Relaxed structures: Mg2GeSiN4

In Mg2GeSiN4, a fraction x of the Ge atoms was replaced by Sn. Every composition used one cell of 16 atoms with 2 of these sites, and the atoms and the lattice relaxed.

Mg2GeSiN4 (P21), relaxed in r2SCAN (our DFT code):
{"group": "P2_1", "cell": {"a": 5.387, "b": 5.067, "c": 6.535, "beta": 90.12}, "sites": [["Ge", "2a", 0.4274, 0.5009, 0.3704], ["Mg", "2a", 0.08, 0.9886, 0.3722], ["Mg", "2a", 0.4098, 0.49, 0.8817], ["N", "2a", 0.0514, 0.3411, 0.9075], ["N", "2a", 0.0927, 0.406, 0.3446], ["N", "2a", 0.3841, 0.9026, 0.8565], ["N", "2a", 0.4439, 0.8654, 0.3909], ["Si", "2a", 0.0717, 0.9974, 0.8779]]}

Mg2GeSiN4 (P21), relaxed in LDA (SIESTA):
{"group": "P2_1", "cell": {"a": 5.364, "b": 5.051, "c": 6.542, "beta": 90.14}, "sites": [["Ge", "2a", 0.4273, 0.5003, 0.3703], ["Mg", "2a", 0.0781, 0.9887, 0.3717], ["Mg", "2a", 0.4098, 0.49, 0.8825], ["N", "2a", 0.0507, 0.3411, 0.9074], ["N", "2a", 0.0901, 0.4055, 0.3452], ["N", "2a", 0.3848, 0.9016, 0.8575], ["N", "2a", 0.4434, 0.8677, 0.3892], ["Si", "2a", 0.0717, 0.9971, 0.8781]]}

Mg4SnGeSi2N8 (P1), relaxed in r2SCAN (our DFT code):
16
Lattice="5.4993 -0.0003 0.0107 -0.0003 5.1176 -0.0039 0.0132 -0.0051 6.6191" pbc="T T T"
N 0.339 3.393 0.598
Si 0.414 0.025 0.806
Mg 2.243 2.6 0.794
N 2.102 0.522 0.965
N 4.991 0.49 2.263
Mg 5.057 2.617 2.414
Ge 3.172 5.1 2.411
N 3.133 3.26 2.465
N 2.451 0.518 4.038
Mg 0.404 0.056 4.147
Sn 2.345 2.575 4.186
N 0.351 3.055 4.323
N 3.444 3.077 5.826
Mg 3.289 0.048 5.889
Si 5.111 2.582 5.86
N 5.25 0.827 6.03

Mg4SnGeSi2N8 (P1), relaxed in PBEsol (our DFT code):
16
Lattice="5.502 -0.0006 0.0118 -0.0005 5.1237 -0.0042 0.0144 -0.0054 6.6333" pbc="T T T"
N 0.338 3.395 0.6
Si 0.414 0.025 0.808
Mg 2.242 2.602 0.796
N 2.106 0.523 0.967
N 4.996 0.492 2.271
Mg 5.064 2.618 2.42
Ge 3.175 5.108 2.418
N 3.135 3.262 2.471
N 2.453 0.518 4.05
Mg 0.403 0.056 4.155
Sn 2.347 2.578 4.195
N 0.35 3.06 4.329
N 3.444 3.082 5.84
Mg 3.291 0.048 5.902
Si 5.115 2.584 5.872
N 5.256 0.826 6.042

Mg4SnGeSi2N8 (P1), relaxed in LDA (SIESTA):
16
Lattice="5.479 -0.0007 0.0118 -0.0007 5.0994 -0.0041 0.0144 -0.0053 6.6218" pbc="T T T"
N 0.336 3.379 0.597
Si 0.414 0.025 0.804
Mg 2.229 2.589 0.793
N 2.098 0.524 0.958
N 4.986 0.49 2.267
Mg 5.049 2.606 2.413
Ge 3.163 5.087 2.411
N 3.125 3.237 2.458
Mg 0.394 0.058 4.149
N 2.44 0.504 4.051
Sn 2.336 2.57 4.19
N 0.335 3.046 4.32
N 3.428 3.07 5.839
Mg 3.28 0.05 5.896
Si 5.093 2.572 5.865
N 5.237 0.823 6.032

Mg2SnSiN4 (P21), relaxed in r2SCAN (our DFT code):
{"group": "P2_1", "cell": {"a": 5.625, "b": 5.135, "c": 6.712, "beta": 90.38}, "sites": [["Mg", "2a", 0.0743, 0.987, 0.3662], ["Mg", "2a", 0.4026, 0.4894, 0.8854], ["N", "2a", 0.0578, 0.336, 0.9112], ["N", "2a", 0.0621, 0.4013, 0.3422], ["N", "2a", 0.374, 0.8946, 0.8795], ["N", "2a", 0.4316, 0.8959, 0.3736], ["Si", "2a", 0.0764, 0.9931, 0.8852], ["Sn", "2a", 0.4202, 0.4948, 0.3601]]}
